Relaxed structures: TaRhCo2

One point defect at a time was put into TaRhCo2: Co vacancy; Rh vacancy. The perfect cell has 32 atoms. Its lattice was held, and the atoms relaxed.

A neutral Co vacancy in TaRhCo2 (P4/mmm), 32-atom cell, relaxed in PBEsol (VASP):
{"group": "Immm", "cell": {"a": 7.407, "b": 7.407, "c": 14.58}, "sites": [["Co", "2a", 0, 0, 0], ["Co", "2b", 0, 0.5, 0.5], ["Co", "2c", 0, 0, 0.5], ["Co", "4i", 0, 0, 0.2491], ["Co", "4j", 0, 0.5, 0.2481], ["Co", "8k", 0.25, 0.25, 0.25], ["Co", "8n", 0.243, 0.2539, 0.5], ["Rh", "8m", 0.2484, 0, 0.1257], ["Rh", "8m", 0.2498, 0.5, 0.1227], ["Ta", "8l", 0, 0.2518, 0.3738], ["Ta", "8l", 0, 0.2542, 0.1221]]}

A neutral Rh vacancy in TaRhCo2 (P4/mmm), 32-atom cell, relaxed in PBEsol (VASP):
{"group": "I4/mmm", "cell": {"a": 7.407, "c": 14.58}, "sites": [["Co", "16n", 0, 0.247, 0.3751], ["Co", "16n", 0, 0.2495, 0.1239], ["Rh", "2a", 0, 0, 0], ["Rh", "4c", 0, 0.5, 0], ["Rh", "4d", 0, 0.5, 0.25], ["Rh", "4e", 0, 0, 0.2506], ["Ta", "8f", 0.25, 0.25, 0.25], ["Ta", "8h", 0.2412, 0.2412, 0.5]]}
